Relaxed structures: Nb3Ga

In Nb3Ga, a fraction x of the Ga atoms was replaced by Al. Every composition used one cell of 8 atoms with 2 of these sites, and the atoms and the lattice relaxed.

Nb3Ga (Pm-3n), relaxed in PW91 (VASP):
{"group": "Pm-3n", "cell": {"a": 5.181}, "sites": [["Ga", "2a", 0, 0, 0], ["Nb", "6c", 0, 0.5, 0.25]]}

Nb3Ga (Pm-3n), relaxed in r2SCAN+rVV10 (our DFT code):
{"group": "Pm-3n", "cell": {"a": 5.149}, "sites": [["Ga", "2a", 0, 0, 0], ["Nb", "6c", 0, 0.5, 0.25]]}

Nb6AlGa (Pm-3), relaxed in PW91 (VASP):
{"group": "Pm-3", "cell": {"a": 5.187}, "sites": [["Al", "1a", 0, 0, 0], ["Ga", "1b", 0.5, 0.5, 0.5], ["Nb", "6f", 0, 0.5, 0.2464]]}

Nb6AlGa (Pm-3), relaxed in r2SCAN+rVV10 (our DFT code):
{"group": "Pm-3", "cell": {"a": 5.159}, "sites": [["Al", "1a", 0, 0, 0], ["Ga", "1b", 0.5, 0.5, 0.5], ["Nb", "6f", 0, 0.5, 0.2463]]}

Nb3Al (Pm-3n), relaxed in PW91 (VASP):
{"group": "Pm-3n", "cell": {"a": 5.195}, "sites": [["Al", "2a", 0, 0, 0], ["Nb", "6c", 0, 0.5, 0.25]]}
